Relaxed structures: Ti2PtNiGe2

One point defect at a time was put into Ti2PtNiGe2: Ti vacancy (site 8 of 8); Ge vacancy (site 4 of 8); Pt vacancy (site 2 of 4). The perfect cell has 48 atoms. Its lattice was held, and the atoms relaxed.

Ti2PtNiGe2 (Pm), relaxed in r2SCAN:
{"group": "Pm", "cell": {"a": 7.11, "b": 4.085, "c": 13.582, "beta": 99.67}, "sites": [["Ge", "1a", 0.1157, 0, 0.3682], ["Ge", "1a", 0.354, 0, 0.1177], ["Ge", "1a", 0.6019, 0, 0.8715], ["Ge", "1a", 0.8595, 0, 0.6076], ["Ge", "1b", 0.1218, 0.5, 0.8727], ["Ge", "1b", 0.3577, 0.5, 0.6068], ["Ge", "1b", 0.6159, 0.5, 0.3733], ["Ge", "1b", 0.8765, 0.5, 0.1251], ["Ni", "1a", 0.0543, 0, 0.1843], ["Ni", "1a", 0.2984, 0, 0.9331], ["Ni", "1a", 0.8024, 0, 0.428], ["Ni", "1b", 0.299, 0.5, 0.4265], ["Pt", "1a", 0.5476, 0, 0.678], ["Pt", "1b", 0.05, 0.5, 0.6793], ["Pt", "1b", 0.552, 0.5, 0.1828], ["Pt", "1b", 0.8015, 0.5, 0.9344], ["Ti", "1a", 0.2389, 0, 0.749], ["Ti", "1a", 0.4856, 0, 0.485], ["Ti", "1a", 0.7516, 0, 0.248], ["Ti", "1a", 0.9999, 0, 0.0003], ["Ti", "1b", 0.2314, 0.5, 0.2456], ["Ti", "1b", 0.4761, 0.5, 0.9922], ["Ti", "1b", 0.7369, 0.5, 0.7439], ["Ti", "1b", 0.9868, 0.5, 0.4856]]}

Ti2PtNiGe2 (Pm), relaxed in PBEsol:
{"group": "Pm", "cell": {"a": 7.078, "b": 4.064, "c": 13.518, "beta": 99.64}, "sites": [["Ge", "1a", 0.1219, 0, 0.8728], ["Ge", "1a", 0.3575, 0, 0.6066], ["Ge", "1a", 0.6161, 0, 0.3735], ["Ge", "1a", 0.8771, 0, 0.1253], ["Ge", "1b", 0.1158, 0.5, 0.3683], ["Ge", "1b", 0.3539, 0.5, 0.1177], ["Ge", "1b", 0.6015, 0.5, 0.8715], ["Ge", "1b", 0.8593, 0.5, 0.6074], ["Ni", "1a", 0.2991, 0, 0.4264], ["Ni", "1b", 0.0545, 0.5, 0.1844], ["Ni", "1b", 0.2982, 0.5, 0.9331], ["Ni", "1b", 0.8025, 0.5, 0.4278], ["Pt", "1a", 0.0499, 0, 0.6793], ["Pt", "1a", 0.5522, 0, 0.1829], ["Pt", "1a", 0.8014, 0, 0.9345], ["Pt", "1b", 0.5474, 0.5, 0.6779], ["Ti", "1a", 0.2315, 0, 0.2456], ["Ti", "1a", 0.4759, 0, 0.9923], ["Ti", "1a", 0.7368, 0, 0.744], ["Ti", "1a", 0.9869, 0, 0.4854], ["Ti", "1b", 0.2388, 0.5, 0.7491], ["Ti", "1b", 0.4855, 0.5, 0.4848], ["Ti", "1b", 0.7519, 0.5, 0.248], ["Ti", "1b", 0.9999, 0.5, 0.0004]]}

Ti2PtNiGe2 (Pm), relaxed in r2SCAN+rVV10:
{"group": "Pm", "cell": {"a": 7.09, "b": 4.073, "c": 13.545, "beta": 99.66}, "sites": [["Ge", "1a", 0.1217, 0, 0.8727], ["Ge", "1a", 0.3576, 0, 0.6067], ["Ge", "1a", 0.6159, 0, 0.3734], ["Ge", "1a", 0.8766, 0, 0.1251], ["Ge", "1b", 0.1158, 0.5, 0.3682], ["Ge", "1b", 0.3541, 0.5, 0.1178], ["Ge", "1b", 0.6019, 0.5, 0.8715], ["Ge", "1b", 0.8595, 0.5, 0.6076], ["Ni", "1a", 0.2991, 0, 0.4265], ["Ni", "1b", 0.0544, 0.5, 0.1843], ["Ni", "1b", 0.2983, 0.5, 0.9331], ["Ni", "1b", 0.8024, 0.5, 0.4279], ["Pt", "1a", 0.05, 0, 0.6793], ["Pt", "1a", 0.5521, 0, 0.1828], ["Pt", "1a", 0.8014, 0, 0.9344], ["Pt", "1b", 0.5475, 0.5, 0.678], ["Ti", "1a", 0.2314, 0, 0.2456], ["Ti", "1a", 0.4759, 0, 0.9922], ["Ti", "1a", 0.7368, 0, 0.744], ["Ti", "1a", 0.9868, 0, 0.4855], ["Ti", "1b", 0.2388, 0.5, 0.7491], ["Ti", "1b", 0.4855, 0.5, 0.4849], ["Ti", "1b", 0.7518, 0.5, 0.248], ["Ti", "1b", 0, 0.5, 0.0003]]}

A neutral Ti vacancy (site 8 of 8) in Ti2PtNiGe2 (Pm), 48-atom cell, relaxed in r2SCAN:
47
Lattice="0 -8.1698 0 7.11 -4.0849 -0.0013 -2.2789 4.0849 13.3898" pbc="T T T"
Ti 0.005 -4.077 0
Ti 0.005 -0.007 0
Ti 3.697 -10.212 0.106
Ti 3.702 -6.127 0.09
Ni 4.842 -8.182 0.913
Pt 1.248 -6.127 0.897
Ni 4.842 -4.073 0.913
Pt 1.263 -2.042 0.875
Ge 5.954 -10.212 1.707
Ge 2.543 -8.166 1.716
Ge 5.947 -6.127 1.697
Ge 2.543 -4.088 1.716
Ti 4.844 -8.173 3.401
Ti 4.844 -4.082 3.401
Ti 1.289 -2.042 3.417
Ti 1.287 -6.127 3.467
Pt 2.489 -8.167 4.298
Pt 6.022 -6.127 4.28
Pt 2.489 -4.088 4.298
Pt 6.026 -10.212 4.405
Ge 3.672 -6.127 5.264
Ge 0.121 -4.066 5.254
Ge 3.649 -2.042 5.27
Ge 0.121 -0.019 5.254
Ti 2.502 -8.141 6.892
Ti 2.502 -4.113 6.892
Ti -1.111 -2.042 6.884
Ni 0.093 -4.093 7.639
Ni 0.093 0.009 7.639
Ni 3.678 -6.127 7.68
Ni 3.684 -2.042 7.661
Ge 1.292 -6.127 8.374
Ge 1.306 -2.042 8.362
Ge 4.847 -8.17 8.452
Ge 4.847 -4.084 8.452
Ti 0.038 -4.101 10.039
Ti 0.038 0.016 10.039
Ti 3.742 -6.127 10.098
Ti 3.766 -2.042 10.071
Ni 4.865 -8.169 10.933
Pt 1.32 -6.127 10.946
Ni 4.865 -4.086 10.933
Pt 1.321 -2.042 10.909
Ge -1.114 -2.042 11.713
Ge -1.12 2.042 11.711
Ge 2.582 -4.085 11.811
Ge 2.582 0 11.811

A neutral Ti vacancy (site 8 of 8) in Ti2PtNiGe2 (Pm), 48-atom cell, relaxed in PBEsol:
47
Lattice="0 -8.1287 0 7.0776 -4.0644 0.0009 -2.2645 4.0644 13.3267" pbc="T T T"
Ti 3.685 -10.161 0.104
Ti 3.688 -6.097 0.09
Ni 4.822 -8.139 0.909
Pt 1.245 -6.097 0.891
Ni 4.822 -4.054 0.909
Pt 1.26 -2.032 0.869
Ge 5.927 -10.161 1.704
Ge 2.535 -8.126 1.709
Ge 5.921 -6.097 1.69
Ge 2.535 -4.067 1.709
Ti 4.825 -8.132 3.382
Ti 1.284 -6.097 3.447
Ti 4.825 -4.061 3.382
Ti 1.285 -2.032 3.399
Pt 2.48 -8.127 4.279
Pt 5.997 -6.097 4.263
Pt 2.48 -4.066 4.279
Pt 6.001 -10.161 4.384
Ge 3.658 -6.097 5.246
Ge 0.123 -4.048 5.236
Ge 0.123 -0.017 5.236
Ge 3.637 -2.032 5.255
Ti 2.493 -8.101 6.867
Ti 2.493 -4.092 6.867
Ti -1.103 -2.032 6.858
Ni 3.662 -6.097 7.649
Ni 0.094 -4.072 7.606
Ni 3.666 -2.032 7.631
Ni 0.094 0.008 7.606
Ge 1.281 -6.097 8.328
Ge 1.3 -2.032 8.322
Ge 4.83 -8.134 8.41
Ge 4.83 -4.059 8.41
Ti 0.039 -4.078 9.991
Ti 3.748 -2.032 10.025
Ti 0.039 0.014 9.991
Ti 3.727 -6.097 10.053
Ni 4.844 -8.127 10.881
Pt 1.315 -6.097 10.893
Ni 4.844 -4.066 10.881
Pt 1.316 -2.032 10.861
Ge -1.11 -2.032 11.656
Ge -1.116 2.032 11.651
Ge 2.574 -4.064 11.757
Ge 2.574 0 11.757
Ti -2.26 0.006 13.325
Ti -2.26 4.058 13.325

A neutral Ti vacancy (site 8 of 8) in Ti2PtNiGe2 (Pm), 48-atom cell, relaxed in r2SCAN+rVV10:
47
Lattice="0 -8.1461 0 7.0904 -4.073 -0.0006 -2.2714 4.073 13.353" pbc="T T T"
Ti 0.005 -4.066 0
Ti 0.005 -0.007 0
Ti 3.689 -10.183 0.106
Ti 3.693 -6.11 0.09
Ni 4.83 -8.158 0.912
Pt 1.245 -6.11 0.895
Ni 4.83 -4.061 0.912
Pt 1.261 -2.037 0.872
Ge 5.939 -10.183 1.707
Ge 2.537 -8.142 1.712
Ge 5.931 -6.11 1.694
Ge 2.537 -4.077 1.712
Ti 4.832 -8.15 3.392
Ti 4.832 -4.069 3.392
Ti 1.286 -2.037 3.407
Ti 1.283 -6.11 3.457
Pt 2.482 -8.143 4.286
Pt 6.006 -6.11 4.269
Pt 2.482 -4.076 4.286
Pt 6.009 -10.183 4.401
Ge 0.121 -4.054 5.241
Ge 0.121 -0.019 5.241
Ge 3.662 -6.11 5.251
Ge 3.639 -2.037 5.257
Ti 2.496 -8.118 6.875
Ti 2.496 -4.101 6.875
Ti -1.107 -2.037 6.866
Ni 0.091 -4.086 7.617
Ni 3.679 -2.037 7.639
Ni 0.091 0.013 7.617
Ni 3.668 -6.11 7.659
Ge 1.286 -6.11 8.349
Ge 1.302 -2.037 8.337
Ge 4.836 -8.149 8.427
Ge 4.836 -4.07 8.427
Ti 0.038 -4.089 10.011
Ti 3.757 -2.037 10.043
Ti 0.038 0.016 10.011
Ti 3.734 -6.11 10.07
Ni 4.852 -8.145 10.903
Pt 1.317 -6.11 10.916
Ni 4.852 -4.074 10.903
Pt 1.318 -2.037 10.878
Ge -1.11 -2.037 11.681
Ge -1.116 2.037 11.678
Ge 2.576 -4.073 11.778
Ge 2.576 0 11.778

A neutral Ge vacancy (site 4 of 8) in Ti2PtNiGe2 (Pm), 48-atom cell, relaxed in r2SCAN:
47
Lattice="0 -8.1698 0 7.11 -4.0849 -0.0013 -2.2789 4.0849 13.3898" pbc="T T T"
Ti 3.708 -10.211 0.098
Ti 3.708 -6.128 0.098
Ni 4.84 -8.17 0.91
Pt 1.263 -6.127 0.878
Ni 4.832 -4.085 0.887
Pt 1.263 -2.043 0.878
Ge 5.959 -10.228 1.697
Ge 2.531 -8.17 1.718
Ge 5.959 -6.112 1.697
Ge 2.534 -4.085 1.715
Ti 4.854 -8.17 3.368
Ti 1.285 -6.142 3.442
Ti 4.829 -4.085 3.36
Ti 1.285 -2.028 3.442
Pt 6.011 -10.204 4.306
Pt 2.519 -8.17 4.326
Pt 6.011 -6.135 4.306
Pt 2.472 -4.085 4.29
Ge 3.653 -6.09 5.286
Ge 0.135 -4.085 5.273
Ge 3.653 -2.08 5.286
Ti 2.529 -8.17 6.905
Ti -1.097 -6.098 6.896
Ti 2.482 -4.085 6.909
Ti -1.097 -2.072 6.896
Ni 0.104 0 7.643
Ni 3.677 -6.126 7.692
Ni 0.1 -4.085 7.67
Ni 3.677 -2.044 7.692
Ge 1.304 -6.125 8.366
Ge 4.841 -4.085 8.441
Ge 1.304 -2.045 8.366
Ge 4.849 -8.17 8.47
Ti 0.051 0 10.011
Ti 3.747 -6.127 10.101
Ti 0.053 -4.085 10.068
Ti 3.747 -2.043 10.101
Ni 4.867 -8.17 10.926
Pt 1.32 -6.132 10.931
Ni 4.868 -4.085 10.916
Pt 1.32 -2.038 10.931
Ge -1.114 -2.036 11.712
Ge -1.114 2.036 11.712
Ge 2.58 -4.085 11.807
Ge 2.58 0 11.809
Ti -2.277 -4.085 13.379
Ti -2.278 0 13.385

A neutral Ge vacancy (site 4 of 8) in Ti2PtNiGe2 (Pm), 48-atom cell, relaxed in PBEsol:
47
Lattice="0 -8.1287 0 7.0776 -4.0644 0.0009 -2.2645 4.0644 13.3267" pbc="T T T"
Ti 3.693 -10.159 0.099
Ti 3.693 -6.099 0.099
Ni 4.819 -8.129 0.908
Pt 1.258 -6.097 0.873
Ni 4.812 -4.064 0.884
Pt 1.258 -2.032 0.873
Ge 5.932 -10.175 1.693
Ge 2.524 -8.129 1.715
Ge 5.932 -6.082 1.693
Ge 2.526 -4.064 1.706
Ti 4.807 -4.064 3.343
Ti 4.835 -8.129 3.361
Ti 1.282 -6.11 3.423
Ti 1.282 -2.019 3.423
Pt 5.99 -10.161 4.291
Pt 2.502 -8.129 4.311
Pt 5.99 -6.096 4.291
Pt 2.462 -4.064 4.271
Ge 0.134 -4.064 5.25
Ge 3.639 -6.06 5.265
Ge 3.639 -2.068 5.265
Ti 2.52 -8.129 6.875
Ti -1.092 -6.067 6.865
Ti 2.472 -4.064 6.879
Ti -1.092 -2.062 6.865
Ni 0.101 -4.064 7.637
Ni 0.105 0 7.592
Ni 3.662 -6.095 7.66
Ni 3.662 -2.034 7.66
Ge 1.299 -6.094 8.326
Ge 1.299 -2.035 8.326
Ge 4.829 -8.129 8.432
Ge 4.82 -4.064 8.402
Ti 0.054 -4.064 10.022
Ti 0.052 0 9.957
Ti 3.732 -6.096 10.056
Ti 3.732 -2.033 10.056
Ni 4.847 -8.129 10.876
Pt 1.316 -6.102 10.879
Ni 4.848 -4.064 10.864
Pt 1.316 -2.027 10.879
Ge -1.108 -2.025 11.654
Ge -1.108 2.025 11.654
Ge 2.572 -4.064 11.755
Ge 2.572 0 11.756
Ti -2.263 -4.064 13.315
Ti 4.813 -4.064 13.321

A neutral Ge vacancy (site 4 of 8) in Ti2PtNiGe2 (Pm), 48-atom cell, relaxed in r2SCAN+rVV10:
47
Lattice="0 -8.1461 0 7.0904 -4.073 -0.0006 -2.2714 4.073 13.353" pbc="T T T"
Ti 3.699 -10.182 0.099
Ti 3.699 -6.11 0.099
Ni 4.827 -8.146 0.909
Pt 1.26 -6.11 0.875
Ni 4.819 -4.073 0.885
Pt 1.26 -2.036 0.875
Ge 5.943 -10.198 1.694
Ge 2.526 -8.146 1.714
Ge 5.943 -6.094 1.694
Ge 2.527 -4.073 1.71
Ti 4.843 -8.146 3.361
Ti 1.281 -6.125 3.433
Ti 4.816 -4.073 3.35
Ti 1.281 -2.021 3.433
Pt 5.997 -10.179 4.296
Pt 2.51 -8.146 4.316
Pt 5.997 -6.113 4.296
Pt 2.465 -4.073 4.278
Ge 3.643 -6.072 5.273
Ge 0.134 -4.073 5.259
Ge 3.643 -2.074 5.273
Ti 2.521 -8.146 6.887
Ti -1.093 -6.082 6.878
Ti 2.475 -4.073 6.891
Ti -1.093 -2.064 6.878
Ni 0.1 -4.073 7.65
Ni 0.104 0 7.614
Ni 3.668 -6.108 7.672
Ni 3.668 -2.038 7.672
Ge 1.301 -6.107 8.343
Ge 1.301 -2.039 8.343
Ge 4.836 -8.146 8.446
Ge 4.827 -4.073 8.417
Ti 0.052 -4.073 10.04
Ti 0.051 0 9.981
Ti 3.738 -6.109 10.073
Ti 3.738 -2.037 10.073
Ni 4.854 -8.146 10.896
Pt 1.317 -6.115 10.901
Ni 4.856 -4.073 10.886
Pt 1.317 -2.031 10.901
Ge -1.11 -2.03 11.68
Ge -1.11 2.03 11.68
Ge 2.573 -4.073 11.775
Ge 2.573 0 11.776
Ti -2.27 -4.073 13.341
Ti 4.819 -4.073 13.346

A neutral Pt vacancy (site 2 of 4) in Ti2PtNiGe2 (Pm), 48-atom cell, relaxed in r2SCAN:
47
Lattice="0 -8.1698 0 7.11 -4.0849 -0.0013 -2.2789 4.0849 13.3898" pbc="T T T"
Ti 0.007 -8.168 0.015
Ti 0.007 -4.086 0.015
Ti 3.702 -10.212 0.124
Ti 3.708 -6.127 0.111
Ni 4.843 -8.167 0.932
Pt 1.266 -6.127 0.89
Ni 4.843 -4.088 0.932
Pt 1.26 -2.042 0.932
Ge 5.937 -10.212 1.734
Ge 2.558 -8.177 1.753
Ge 5.95 -6.127 1.751
Ge 2.558 -4.077 1.753
Ti 1.283 -6.127 3.419
Ti 4.943 -7.984 3.469
Ti 4.943 -4.271 3.469
Ti 1.057 -2.042 3.534
Pt 6.007 -10.212 4.285
Pt 2.485 -8.183 4.304
Pt 2.485 -4.072 4.304
Ge 3.74 -6.127 5.209
Ge 0.068 -4.031 5.203
Ge 3.665 -2.042 5.247
Ge 0.068 -0.054 5.203
Ti -1.078 -2.042 6.658
Ti 2.486 -4.079 6.888
Ti 2.486 -0.006 6.888
Ti -1.088 2.042 6.882
Ni 3.682 -6.127 7.641
Ni 0.096 -4.08 7.624
Ni 0.096 -0.005 7.624
Ni 3.674 -2.042 7.668
Ge 4.856 -8.152 8.434
Ge 1.302 -6.127 8.374
Ge 4.856 -4.102 8.434
Ge 1.277 -2.042 8.366
Ti 3.748 -6.127 10.084
Ti 0.053 -4.084 10.052
Ti 3.75 -2.042 10.098
Ti 0.053 -0.001 10.052
Ni 4.868 -8.171 10.921
Pt 1.324 -6.127 10.938
Ni 4.868 -4.084 10.921
Pt 1.326 -2.042 10.935
Ge -1.115 -2.042 11.718
Ge -1.109 2.042 11.739
Ge 2.584 -4.087 11.828
Ge 2.584 0.002 11.828

A neutral Pt vacancy (site 2 of 4) in Ti2PtNiGe2 (Pm), 48-atom cell, relaxed in PBEsol:
47
Lattice="0 -8.1287 0 7.0776 -4.0644 0.0009 -2.2645 4.0644 13.3267" pbc="T T T"
Ti 0.008 -8.128 0.014
Ti 0.008 -4.066 0.014
Ti 3.688 -10.161 0.123
Ti 3.694 -6.097 0.112
Ni 4.824 -8.124 0.93
Pt 1.262 -6.097 0.884
Ni 4.824 -4.069 0.93
Pt 1.255 -2.032 0.929
Ge 5.911 -10.161 1.727
Ge 2.55 -8.136 1.747
Ge 5.925 -6.097 1.748
Ge 2.55 -4.057 1.747
Ti 1.279 -6.097 3.403
Ti 4.924 -7.94 3.455
Ti 4.924 -4.253 3.455
Ti 1.048 -2.032 3.519
Pt 5.981 -10.161 4.268
Pt 2.474 -8.141 4.286
Pt 2.474 -4.052 4.286
Ge 3.731 -6.097 5.183
Ge 0.066 -4.006 5.176
Ge 3.65 -2.032 5.226
Ge 0.066 -0.058 5.176
Ti -1.072 -2.032 6.632
Ti 2.476 -4.059 6.857
Ti 2.476 -0.006 6.857
Ti -1.082 2.032 6.85
Ni 3.668 -6.097 7.605
Ni 0.095 -4.058 7.587
Ni 3.659 -2.032 7.636
Ni 0.095 -0.006 7.587
Ge 1.298 -6.097 8.331
Ge 1.273 -2.032 8.326
Ge 4.836 -8.111 8.395
Ge 4.836 -4.082 8.395
Ti 3.733 -6.097 10.037
Ti 0.054 -4.064 10.004
Ti 0.054 0 10.004
Ti 3.736 -2.032 10.052
Ni 4.848 -8.13 10.87
Pt 1.32 -6.097 10.886
Ni 4.848 -4.063 10.87
Pt 1.323 -2.032 10.884
Ge -1.109 -2.032 11.66
Ge -1.103 2.032 11.684
Ge 2.577 -4.066 11.776
Ge 2.577 0.002 11.776

A neutral Pt vacancy (site 2 of 4) in Ti2PtNiGe2 (Pm), 48-atom cell, relaxed in r2SCAN+rVV10:
47
Lattice="0 -8.1461 0 7.0904 -4.073 -0.0006 -2.2714 4.073 13.353" pbc="T T T"
Ti 0.007 -8.145 0.014
Ti 0.007 -4.074 0.014
Ti 3.693 -10.183 0.124
Ti 3.699 -6.11 0.112
Ni 4.831 -8.143 0.93
Pt 1.263 -6.11 0.888
Ni 4.831 -4.076 0.93
Pt 1.257 -2.037 0.93
Ge 5.921 -10.183 1.73
Ge 2.552 -8.154 1.749
Ge 5.935 -6.11 1.747
Ge 2.552 -4.065 1.749
Ti 1.28 -6.11 3.41
Ti 4.932 -7.957 3.46
Ti 4.932 -4.262 3.46
Ti 1.05 -2.037 3.525
Pt 5.99 -10.183 4.274
Pt 2.478 -8.159 4.292
Pt 2.478 -4.06 4.292
Ge 3.731 -6.11 5.194
Ge 0.068 -4.019 5.188
Ge 3.655 -2.037 5.233
Ge 0.068 -0.054 5.188
Ti -1.075 -2.037 6.639
Ti 2.479 -4.067 6.87
Ti 2.479 -0.006 6.87
Ti -1.085 2.037 6.864
Ni 3.672 -6.11 7.62
Ni 0.095 -4.068 7.603
Ni 3.665 -2.037 7.648
Ni 0.095 -0.005 7.603
Ge 1.274 -2.037 8.343
Ge 4.843 -8.128 8.411
Ge 1.299 -6.11 8.351
Ge 4.843 -4.091 8.411
Ti 0.053 -4.072 10.024
Ti 0.053 -0.001 10.024
Ti 3.739 -6.11 10.056
Ti 3.741 -2.037 10.07
Ni 4.855 -8.147 10.891
Pt 1.321 -6.11 10.908
Ni 4.855 -4.072 10.891
Pt 1.324 -2.037 10.905
Ge -1.11 -2.037 11.686
Ge -1.105 2.037 11.708
Ge 2.578 -4.075 11.796
Ge 2.578 0.002 11.796
